Relaxed structures: ScAl3O6

Biaxial strain was applied to ScAl3O6 in the (100) plane. Positive strain is tensile. Indices refer to the conventional cell of the ordered crystal (Cm). The atoms and the rest of the lattice relaxed, so that the only stress is the imposed one.

ScAl3O6 (Cm), relaxed in r2SCAN (VASP):
{"group": "Cm", "cell": {"a": 12.17, "b": 3.017, "c": 5.755, "beta": 103.04}, "sites": [["Al", "2a", 0.0961, 0, 0.7995], ["Al", "2a", 0.154, 0.5, 0.3101], ["Al", "2a", 0.4139, 0.5, 0.2103], ["O", "2a", 0.0188, 0.5, 0.7526], ["O", "2a", 0.1535, 0, 0.1099], ["O", "2a", 0.1657, 0, 0.5548], ["O", "2a", 0.3207, 0.5, 0.4093], ["O", "2a", 0.3391, 0.5, 0.9125], ["O", "2a", 0.4933, 0, 0.2597], ["Sc", "2a", 0.3448, 0, 0.6812]]}

ScAl3O6 (Cm), relaxed in PBEsol (GPAW):
{"group": "Cm", "cell": {"a": 12.192, "b": 3.027, "c": 5.768, "beta": 103.18}, "sites": [["Al", "2a", 0.0961, 0, 0.7992], ["Al", "2a", 0.1547, 0.5, 0.3114], ["Al", "2a", 0.4134, 0.5, 0.2097], ["O", "2a", 0.0173, 0.5, 0.7514], ["O", "2a", 0.155, 0, 0.1107], ["O", "2a", 0.1663, 0, 0.5542], ["O", "2a", 0.3214, 0.5, 0.4132], ["O", "2a", 0.3375, 0.5, 0.9093], ["O", "2a", 0.4937, 0, 0.259], ["Sc", "2a", 0.3447, 0, 0.6819]]}

ScAl3O6 (Cm), relaxed in WC (SIESTA):
{"group": "Cm", "cell": {"a": 12.137, "b": 3.029, "c": 5.761, "beta": 103.23}, "sites": [["Al", "2a", 0.0972, 0, 0.7997], ["Al", "2a", 0.1547, 0.5, 0.3109], ["Al", "2a", 0.413, 0.5, 0.2091], ["O", "2a", 0.0178, 0.5, 0.7522], ["O", "2a", 0.1564, 0, 0.1111], ["O", "2a", 0.1657, 0, 0.5523], ["O", "2a", 0.322, 0.5, 0.4154], ["O", "2a", 0.3347, 0.5, 0.909], ["O", "2a", 0.4933, 0, 0.257], ["Sc", "2a", 0.3451, 0, 0.6834]]}

ScAl3O6 (Cm), +1.2% biaxial strain in the (100) plane, relaxed in r2SCAN (VASP):
{"group": "Cm", "cell": {"a": 12.047, "b": 3.053, "c": 5.824, "beta": 103.59}, "sites": [["Al", "2a", 0.0979, 0, 0.8014], ["Al", "2a", 0.1535, 0.5, 0.3098], ["Al", "2a", 0.4127, 0.5, 0.2086], ["O", "2a", 0.0212, 0.5, 0.7543], ["O", "2a", 0.1531, 0, 0.112], ["O", "2a", 0.165, 0, 0.5545], ["O", "2a", 0.321, 0.5, 0.4105], ["O", "2a", 0.3388, 0.5, 0.9098], ["O", "2a", 0.4916, 0, 0.2582], ["Sc", "2a", 0.3453, 0, 0.681]]}

ScAl3O6 (Cm), +1.2% biaxial strain in the (100) plane, relaxed in PBEsol (GPAW):
{"group": "Cm", "cell": {"a": 12.058, "b": 3.064, "c": 5.837, "beta": 103.74}, "sites": [["Al", "2a", 0.0982, 0, 0.8015], ["Al", "2a", 0.154, 0.5, 0.3115], ["Al", "2a", 0.4119, 0.5, 0.2076], ["O", "2a", 0.0198, 0.5, 0.7533], ["O", "2a", 0.1546, 0, 0.1133], ["O", "2a", 0.1655, 0, 0.5535], ["O", "2a", 0.3218, 0.5, 0.4147], ["O", "2a", 0.3371, 0.5, 0.9061], ["O", "2a", 0.4917, 0, 0.2572], ["Sc", "2a", 0.3453, 0, 0.6815]]}

ScAl3O6 (Cm), +1.2% biaxial strain in the (100) plane, relaxed in WC (SIESTA):
{"group": "Cm", "cell": {"a": 12.0, "b": 3.065, "c": 5.829, "beta": 103.86}, "sites": [["Al", "2a", 0.0998, 0, 0.8021], ["Al", "2a", 0.154, 0.5, 0.3112], ["Al", "2a", 0.4111, 0.5, 0.2069], ["O", "2a", 0.0207, 0.5, 0.7543], ["O", "2a", 0.1563, 0, 0.114], ["O", "2a", 0.1648, 0, 0.5511], ["O", "2a", 0.3227, 0.5, 0.4176], ["O", "2a", 0.3335, 0.5, 0.9053], ["O", "2a", 0.491, 0, 0.2544], ["Sc", "2a", 0.3461, 0, 0.6831]]}

ScAl3O6 (Cm), +2.4% biaxial strain in the (100) plane, relaxed in r2SCAN (VASP):
{"group": "Cm", "cell": {"a": 11.924, "b": 3.089, "c": 5.893, "beta": 104.13}, "sites": [["Al", "2a", 0.0996, 0, 0.8034], ["Al", "2a", 0.1529, 0.5, 0.3093], ["Al", "2a", 0.4114, 0.5, 0.2069], ["O", "2a", 0.0235, 0.5, 0.7562], ["O", "2a", 0.1527, 0, 0.1139], ["O", "2a", 0.1642, 0, 0.5541], ["O", "2a", 0.3214, 0.5, 0.4117], ["O", "2a", 0.3385, 0.5, 0.9073], ["O", "2a", 0.4899, 0, 0.2565], ["Sc", "2a", 0.3458, 0, 0.6807]]}

ScAl3O6 (Cm), +2.4% biaxial strain in the (100) plane, relaxed in PBEsol (GPAW):
{"group": "Cm", "cell": {"a": 11.92, "b": 3.1, "c": 5.907, "beta": 104.35}, "sites": [["Al", "2a", 0.0898, 0, 0.7943], ["Al", "2a", 0.3466, 0, 0.6888], ["Al", "2a", 0.3994, 0.5, 0.1964], ["O", "2a", 0.0104, 0.5, 0.7453], ["O", "2a", 0.164, 0, 0.0968], ["O", "2a", 0.1775, 0, 0.5833], ["O", "2a", 0.3355, 0.5, 0.4476], ["O", "2a", 0.3454, 0.5, 0.8845], ["O", "2a", 0.4774, 0, 0.2444], ["Sc", "2a", 0.154, 0.5, 0.3186]]}

ScAl3O6 (Cm), +2.4% biaxial strain in the (100) plane, relaxed in WC (SIESTA):
{"group": "Cm", "cell": {"a": 11.856, "b": 3.101, "c": 5.899, "beta": 104.52}, "sites": [["Al", "2a", 0.1028, 0, 0.8046], ["Al", "2a", 0.1533, 0.5, 0.3113], ["Al", "2a", 0.409, 0.5, 0.2049], ["O", "2a", 0.0238, 0.5, 0.7569], ["O", "2a", 0.1564, 0, 0.1167], ["O", "2a", 0.1638, 0, 0.5495], ["O", "2a", 0.3236, 0.5, 0.4201], ["O", "2a", 0.3318, 0.5, 0.902], ["O", "2a", 0.4886, 0, 0.2512], ["Sc", "2a", 0.347, 0, 0.6829]]}

ScAl3O6 (Cm), +3.6% biaxial strain in the (100) plane, relaxed in r2SCAN (VASP):
{"group": "Cm", "cell": {"a": 11.8, "b": 3.126, "c": 5.963, "beta": 104.65}, "sites": [["Al", "2a", 0.0898, 0, 0.7946], ["Al", "2a", 0.3476, 0, 0.6916], ["Al", "2a", 0.3987, 0.5, 0.1948], ["O", "2a", 0.0118, 0.5, 0.7455], ["O", "2a", 0.1619, 0, 0.0949], ["O", "2a", 0.1781, 0, 0.5871], ["O", "2a", 0.3367, 0.5, 0.4461], ["O", "2a", 0.3476, 0.5, 0.8845], ["O", "2a", 0.4741, 0, 0.2415], ["Sc", "2a", 0.1538, 0.5, 0.3193]]}

ScAl3O6 (Cm), +3.6% biaxial strain in the (100) plane, relaxed in PBEsol (GPAW):
{"group": "Cm", "cell": {"a": 11.783, "b": 3.137, "c": 5.976, "beta": 104.93}, "sites": [["Al", "2a", 0.0914, 0, 0.796], ["Al", "2a", 0.3472, 0, 0.6893], ["Al", "2a", 0.3972, 0.5, 0.1943], ["O", "2a", 0.0125, 0.5, 0.7479], ["O", "2a", 0.1649, 0, 0.0992], ["O", "2a", 0.1767, 0, 0.5814], ["O", "2a", 0.3365, 0.5, 0.4486], ["O", "2a", 0.3454, 0.5, 0.8826], ["O", "2a", 0.4747, 0, 0.242], ["Sc", "2a", 0.1535, 0.5, 0.3186]]}

ScAl3O6 (Cm), +3.6% biaxial strain in the (100) plane, relaxed in WC (SIESTA):
{"group": "Cm", "cell": {"a": 11.696, "b": 3.138, "c": 5.968, "beta": 105.2}, "sites": [["Al", "2a", 0.0933, 0, 0.7974], ["Al", "2a", 0.3474, 0, 0.6887], ["Al", "2a", 0.3938, 0.5, 0.1926], ["O", "2a", 0.0141, 0.5, 0.7531], ["O", "2a", 0.1708, 0, 0.1014], ["O", "2a", 0.1752, 0, 0.5769], ["O", "2a", 0.3376, 0.5, 0.4525], ["O", "2a", 0.3429, 0.5, 0.8805], ["O", "2a", 0.4729, 0, 0.2399], ["Sc", "2a", 0.1521, 0.5, 0.3172]]}

ScAl3O6 (Cm), +3.6% biaxial strain in the (100) plane, other dimensions held, relaxed in r2SCAN (VASP):
{"group": "Cm", "cell": {"a": 12.193, "b": 3.126, "c": 5.962, "beta": 103.5}, "sites": [["Al", "2a", 0.0963, 0, 0.8025], ["Al", "2a", 0.1523, 0.5, 0.3083], ["Al", "2a", 0.4129, 0.5, 0.2072], ["O", "2a", 0.0223, 0.5, 0.7553], ["O", "2a", 0.1494, 0, 0.1126], ["O", "2a", 0.1659, 0, 0.5597], ["O", "2a", 0.3201, 0.5, 0.4073], ["O", "2a", 0.3451, 0.5, 0.9078], ["O", "2a", 0.4904, 0, 0.2598], ["Sc", "2a", 0.3453, 0, 0.6796]]}

ScAl3O6 (Cm), +3.6% biaxial strain in the (100) plane, other dimensions held, relaxed in PBEsol (GPAW):
{"group": "Cm", "cell": {"a": 12.215, "b": 3.137, "c": 5.976, "beta": 103.64}, "sites": [["Al", "2a", 0.0963, 0, 0.8024], ["Al", "2a", 0.1528, 0.5, 0.3106], ["Al", "2a", 0.4124, 0.5, 0.2063], ["O", "2a", 0.0209, 0.5, 0.7539], ["O", "2a", 0.1504, 0, 0.1137], ["O", "2a", 0.1664, 0, 0.5588], ["O", "2a", 0.3208, 0.5, 0.411], ["O", "2a", 0.3441, 0.5, 0.904], ["O", "2a", 0.4905, 0, 0.2595], ["Sc", "2a", 0.3453, 0, 0.6797]]}

ScAl3O6 (Cm), +3.6% biaxial strain in the (100) plane, other dimensions held, relaxed in WC (SIESTA):
{"group": "Cm", "cell": {"a": 12.162, "b": 3.138, "c": 5.968, "beta": 103.67}, "sites": [["Al", "2a", 0.0975, 0, 0.803], ["Al", "2a", 0.1527, 0.5, 0.311], ["Al", "2a", 0.4119, 0.5, 0.2057], ["O", "2a", 0.0215, 0.5, 0.7546], ["O", "2a", 0.1515, 0, 0.1143], ["O", "2a", 0.1659, 0, 0.5564], ["O", "2a", 0.3214, 0.5, 0.4134], ["O", "2a", 0.3416, 0.5, 0.9028], ["O", "2a", 0.49, 0, 0.2584], ["Sc", "2a", 0.346, 0, 0.6804]]}
